Relaxed structures: Lu2Zr2O7

In Lu2Zr2O7, every O atom was replaced by S or Se. Each began in the structure of Lu2Zr2O7, and the atoms and the lattice relaxed within its symmetry.

Lu2Zr2O7 (Fd-3m), relaxed in LDA (VASP):
{"group": "Fd-3m", "origin": 2, "cell": {"a": 10.272}, "sites": [["Lu", "16c", 0, 0, 0], ["O", "8a", 0.125, 0.125, 0.125], ["O", "48f", 0.0946, 0.375, 0.875], ["Zr", "16d", 0, 0, 0.5]]}

Lu2Zr2S7 (Fd-3m), unstable to distortion according to a learned potential, relaxed in LDA (VASP):
{"group": "Fd-3m", "origin": 2, "cell": {"a": 12.422}, "sites": [["Lu", "16c", 0, 0, 0], ["S", "8a", 0.125, 0.125, 0.125], ["S", "48f", 0.0977, 0.375, 0.875], ["Zr", "16d", 0, 0, 0.5]]}

Lu2Zr2Se7 (Fd-3m), unstable to distortion according to a learned potential, relaxed in PBEsol (our DFT code):
{"group": "Fd-3m", "origin": 2, "cell": {"a": 13.135}, "sites": [["Lu", "16c", 0, 0, 0], ["Se", "8a", 0.125, 0.125, 0.125], ["Se", "48f", 0.0973, 0.375, 0.875], ["Zr", "16d", 0, 0, 0.5]]}

Lu2Zr2Se7 (Fd-3m), unstable to distortion according to a learned potential, relaxed in r2SCAN (our DFT code):
{"group": "Fd-3m", "origin": 2, "cell": {"a": 13.277}, "sites": [["Lu", "16c", 0, 0, 0], ["Se", "8a", 0.125, 0.125, 0.125], ["Se", "48f", 0.095, 0.375, 0.875], ["Zr", "16d", 0, 0, 0.5]]}

Lu2Zr2Se7 (Fd-3m), unstable to distortion according to a learned potential, relaxed in LDA (VASP):
{"group": "Fd-3m", "origin": 2, "cell": {"a": 13.035}, "sites": [["Lu", "16c", 0, 0, 0], ["Se", "8a", 0.125, 0.125, 0.125], ["Se", "48f", 0.0982, 0.375, 0.875], ["Zr", "16d", 0, 0, 0.5]]}
